Relaxed structures: CrPS4

Sheets with different numbers of (001) layers were taken from layered CrPS4, stacked as in the bulk. Each sheet stands free in vacuum, and its atoms and in-plane lattice relaxed.

CrPS4 (C2/m), spin-polarized, relaxed in rev-vdW-DF2 (VASP):
{"group": "C2/m", "cell": {"a": 10.889, "b": 7.221, "c": 6.071, "beta": 92.17}, "sites": [["Cr", "4g", 0, 0.2463, 0], ["P", "4i", 0.2038, 0, 0.8367], ["S", "4i", 0.1038, 0.5, 0.1946], ["S", "4i", 0.1282, 0, 0.1508], ["S", "8j", 0.1341, 0.2366, 0.7001]]}

A sheet of CrPS4 (C2/m), 1 layer, spin-polarized, relaxed in rev-vdW-DF2 (VASP):
12
Lattice="6.5165 0.0055 0 -2.5314 6.0048 0 0 0 16.6378" pbc="T T F"
S 3.337 2.296 6.481
S -1.293 5.136 6.481
S 0.122 2.15 7.125
P 4.889 3.315 7.304
S 1.882 5.309 7.424
Cr 0.019 0.028 8.319
Cr 2.036 3.071 8.319
S 4.158 3.8 9.213
P 1.151 5.794 9.334
S 1.933 0.949 9.512
S 5.234 0.808 10.157
S 0.817 3.968 10.157

A sheet of CrPS4 (C2/m), 2 layers, spin-polarized, relaxed in rev-vdW-DF2 (VASP):
24
Lattice="6.5243 0.0029 0 -2.5368 6.0109 0 0 0 22.7037" pbc="T T F"
S 3.338 2.299 6.465
S -1.299 5.142 6.465
S 0.114 2.157 7.108
P 4.888 3.32 7.292
S 1.88 5.314 7.394
Cr 0.012 0.03 8.297
Cr 2.033 3.078 8.297
S 4.154 3.807 9.202
P 1.139 5.806 9.3
S 1.924 0.956 9.484
S 5.229 0.813 10.126
S 0.806 3.979 10.126
S 3.162 2.417 12.578
S -1.476 5.258 12.578
S -0.058 2.271 13.22
P 4.715 3.434 13.404
S 1.7 5.434 13.502
Cr 6.357 0.151 14.407
Cr 1.854 3.197 14.407
S 3.973 3.926 15.309
P 0.966 5.92 15.412
S 1.753 1.07 15.595
S 5.053 0.93 16.239
S 0.629 4.096 16.239
